Crystal record: Mg2TeSe5 (C2/c)

Mg2TeSe5 was modelled from Mg2TeO5 (C2/c) by replacing O by Se.

r2SCAN: meta-GGA DFT (VASP), gave the structure
PBEsol: plane-wave DFT (VASP), relaxed for itself
MACE-MPA-0: machine-learned potential, relaxed for itself

Computing times, on virtual CPUs of a shared Intel Xeon server
Method | k-points | One run
r2SCAN (VASP) | 6×6×4 | not given
r2SCAN (GPAW) | 6×6×4 | 19 min on 8 CPUs
PBEsol (VASP) | 6×6×4 | not given
MS2 (VASP) | 6×6×4 | not given
mTASK (VASP) | 6×6×4 | not given
HSE06 (VASP) | 6×6×4 | not given
MACE-MPA-0 | n/a | under 1 s on 1 CPU
One run is the wall time to compute the 16-atom cell from scratch, at fixed geometry with those k-points, plus any analysis of its bands, orbitals and charges, which differs between methods. HSE06 (VASP) takes its exact exchange from every second k-point along each axis.

The cell's proportions changed by 23% as it relaxed. A machine-learned potential finds that this structure, once disturbed, distorts and gains at least 14 meV per atom. The density of states is a broadened average over interpolated bands, and can be 20% or more from the value at the Fermi level itself.

Monoclinic, C2/c (No. 15), with a = 12.625 Å, b = 7.035 Å, c = 9.402 Å, β = 101.3°
Se 4e (0, 0.197, 1/4), 8f (0.4003, 0.174, 0.073), 8f (0.2825, 0.300, 0.397)
Mg 8f (0.3999, 0.012, 0.332)
Te 4a (0, 0, 0)

Property | Method and value
Formation energy (eV/atom) | r2SCAN gives −0.593, PBEsol gives −0.507, MACE-MPA-0 gives −0.521
Volume per atom (Å³) | r2SCAN gives 25.59, PBEsol gives 24.80, MACE-MPA-0 gives 26.45
Bulk modulus (GPa) | MACE-MPA-0 gives 32
Density of states within 0.4 eV of E_F (states/eV per atom) | r2SCAN gives 0.18, PBEsol gives 0.21

It has no band gap in r2SCAN, and the states at the Fermi level are mainly Se p.

At 0 K, MACE-MPA-0 finds it unstable, with imaginary vibration at the zone centre (down to 63i cm⁻¹).